Relaxed structures: Hf4ZrS9Te

One point defect at a time was put into Hf4ZrS9Te: S vacancy (site 5 of 9); S vacancy (site 8 of 9); Hf vacancy (site 1 of 4). The perfect cell has 45 atoms. Its lattice was held, and the atoms relaxed.

Hf4ZrS9Te (P3m1), relaxed in rVV10:
{"group": "P3m1", "cell": {"a": 3.7, "c": 29.81}, "sites": [["Hf", "1a", 0, 0, 0.1874], ["Hf", "1a", 0, 0, 0.4085], ["Hf", "1a", 0, 0, 0.6037], ["Hf", "1a", 0, 0, 0.7991], ["S", "1b", "1/3", "2/3", 0.0438], ["S", "1b", "1/3", "2/3", 0.4566], ["S", "1b", "1/3", "2/3", 0.652], ["S", "1b", "1/3", "2/3", 0.8474], ["S", "1c", "2/3", "1/3", 0.1418], ["S", "1c", "2/3", "1/3", 0.3598], ["S", "1c", "2/3", "1/3", 0.5553], ["S", "1c", "2/3", "1/3", 0.7507], ["S", "1c", "2/3", "1/3", 0.9456], ["Te", "1b", "1/3", "2/3", 0.2538], ["Zr", "1a", 0, 0, 0.9945]]}

A neutral S vacancy (site 5 of 9) in Hf4ZrS9Te (P3m1), 45-atom cell, relaxed in r2SCAN+D3(BJ):
{"group": "P31m", "cell": {"a": 6.35, "c": 29.892}, "sites": [["Hf", "3c", 0, 0.6115, 0.4047], ["Hf", "3c", 0, 0.6666, 0.1883], ["Hf", "3c", 0, "2/3", 0.7992], ["Hf", "3c", 0, 0.6667, 0.6032], ["S", "1a", 0, 0, 0.0437], ["S", "1a", 0, 0, 0.6505], ["S", "1a", 0, 0, 0.8466], ["S", "2b", "1/3", "2/3", 0.0437], ["S", "2b", "1/3", "2/3", 0.4569], ["S", "2b", "1/3", "2/3", 0.6505], ["S", "2b", "1/3", "2/3", 0.8466], ["S", "3c", 0, 0.2961, 0.3616], ["S", "3c", 0, 0.3327, 0.5553], ["S", "3c", 0, "1/3", 0.9469], ["S", "3c", 0, 0.3333, 0.7516], ["S", "3c", 0, 0.3333, 0.1434], ["Te", "1a", 0, 0, 0.2527], ["Te", "2b", "1/3", "2/3", 0.253], ["Zr", "3c", 0, "2/3", 0.9952]]}

A neutral S vacancy (site 5 of 9) in Hf4ZrS9Te (P3m1), 45-atom cell, relaxed in rVV10:
{"group": "P31m", "cell": {"a": 6.409, "c": 29.81}, "sites": [["Hf", "3c", 0, 0.6128, 0.4057], ["Hf", "3c", 0, 0.6666, 0.1879], ["Hf", "3c", 0, 0.6667, 0.799], ["Hf", "3c", 0, 0.6667, 0.6033], ["S", "1a", 0, 0, 0.0441], ["S", "1a", 0, 0, 0.6515], ["S", "1a", 0, 0, 0.8472], ["S", "2b", "1/3", "2/3", 0.0441], ["S", "2b", "1/3", "2/3", 0.4587], ["S", "2b", "1/3", "2/3", 0.6514], ["S", "2b", "1/3", "2/3", 0.8472], ["S", "3c", 0, 0.2979, 0.3614], ["S", "3c", 0, 0.3325, 0.5545], ["S", "3c", 0, "1/3", 0.9458], ["S", "3c", 0, 0.3333, 0.1423], ["S", "3c", 0, 0.3333, 0.7505], ["Te", "1a", 0, 0, 0.2539], ["Te", "2b", "1/3", "2/3", 0.2543], ["Zr", "3c", 0, 0.6667, 0.9948]]}

A neutral S vacancy (site 8 of 9) in Hf4ZrS9Te (P3m1), 45-atom cell, relaxed in r2SCAN+D3(BJ):
{"group": "P31m", "cell": {"a": 6.35, "c": 29.892}, "sites": [["Hf", "3c", 0, 0.3333, 0.7992], ["Hf", "3c", 0, "1/3", 0.6034], ["Hf", "3c", 0, 0.3333, 0.4078], ["Hf", "3c", 0, 0.3336, 0.188], ["S", "1a", 0, 0, 0.143], ["S", "1a", 0, 0, 0.36], ["S", "1a", 0, 0, 0.5559], ["S", "1a", 0, 0, 0.7518], ["S", "2b", "1/3", "2/3", 0.1426], ["S", "2b", "1/3", "2/3", 0.36], ["S", "2b", "1/3", "2/3", 0.5559], ["S", "2b", "1/3", "2/3", 0.7518], ["S", "2b", "1/3", "2/3", 0.945], ["S", "3c", 0, 0.6667, 0.6509], ["S", "3c", 0, 0.6667, 0.4552], ["S", "3c", 0, 0.6672, 0.847], ["S", "3c", 0, 0.7015, 0.0425], ["Te", "3c", 0, 0.6667, 0.2524], ["Zr", "3c", 0, 0.3862, 0.9981]]}

A neutral S vacancy (site 8 of 9) in Hf4ZrS9Te (P3m1), 45-atom cell, relaxed in rVV10:
{"group": "P31m", "cell": {"a": 6.409, "c": 29.81}, "sites": [["Hf", "3c", 0, 0.3333, 0.799], ["Hf", "3c", 0, "1/3", 0.6036], ["Hf", "3c", 0, 0.3333, 0.4083], ["Hf", "3c", 0, 0.3336, 0.1876], ["S", "1a", 0, 0, 0.1419], ["S", "1a", 0, 0, 0.3596], ["S", "1a", 0, 0, 0.5553], ["S", "1a", 0, 0, 0.7508], ["S", "2b", "1/3", "2/3", 0.1415], ["S", "2b", "1/3", "2/3", 0.3596], ["S", "2b", "1/3", "2/3", 0.5553], ["S", "2b", "1/3", "2/3", 0.7509], ["S", "2b", "1/3", "2/3", 0.9435], ["S", "3c", 0, 0.6667, 0.652], ["S", "3c", 0, 0.6667, 0.4565], ["S", "3c", 0, 0.6674, 0.8477], ["S", "3c", 0, 0.7008, 0.0426], ["Te", "3c", 0, 0.6667, 0.2537], ["Zr", "3c", 0, 0.3861, 0.9974]]}

A neutral Hf vacancy (site 1 of 4) in Hf4ZrS9Te (P3m1), 45-atom cell, relaxed in r2SCAN+D3(BJ):
{"group": "P31m", "cell": {"a": 6.35, "c": 29.892}, "sites": [["Hf", "1a", 0, 0, 0.4158], ["Hf", "1a", 0, 0, 0.6071], ["Hf", "1a", 0, 0, 0.7986], ["Hf", "2b", "1/3", "2/3", 0.1718], ["Hf", "2b", "1/3", "2/3", 0.4155], ["Hf", "2b", "1/3", "2/3", 0.6071], ["Hf", "2b", "1/3", "2/3", 0.7986], ["S", "3c", 0, 0.3333, 0.8457], ["S", "3c", 0, 0.3333, 0.6542], ["S", "3c", 0, 0.3335, 0.0382], ["S", "3c", 0, 0.334, 0.4627], ["S", "3c", 0, 0.6667, 0.751], ["S", "3c", 0, 0.6667, 0.5595], ["S", "3c", 0, 0.6668, 0.9419], ["S", "3c", 0, 0.6678, 0.368], ["S", "3c", 0, 0.6729, 0.1363], ["Te", "3c", 0, 0.4474, 0.2541], ["Zr", "1a", 0, 0, 0.9903], ["Zr", "2b", "1/3", "2/3", 0.9901]]}

A neutral Hf vacancy (site 1 of 4) in Hf4ZrS9Te (P3m1), 45-atom cell, relaxed in rVV10:
{"group": "P31m", "cell": {"a": 6.409, "c": 29.81}, "sites": [["Hf", "1a", 0, 0, 0.4157], ["Hf", "1a", 0, 0, 0.607], ["Hf", "1a", 0, 0, 0.7985], ["Hf", "2b", "1/3", "2/3", 0.1715], ["Hf", "2b", "1/3", "2/3", 0.4155], ["Hf", "2b", "1/3", "2/3", 0.607], ["Hf", "2b", "1/3", "2/3", 0.7985], ["S", "3c", 0, 0.3333, 0.8464], ["S", "3c", 0, 0.3333, 0.655], ["S", "3c", 0, 0.3335, 0.0388], ["S", "3c", 0, 0.3338, 0.4635], ["S", "3c", 0, 0.6667, 0.7501], ["S", "3c", 0, 0.6667, 0.5587], ["S", "3c", 0, 0.6669, 0.9411], ["S", "3c", 0, 0.6677, 0.3672], ["S", "3c", 0, 0.6754, 0.1358], ["Te", "3c", 0, 0.4434, 0.2552], ["Zr", "1a", 0, 0, 0.9903], ["Zr", "2b", "1/3", "2/3", 0.9901]]}
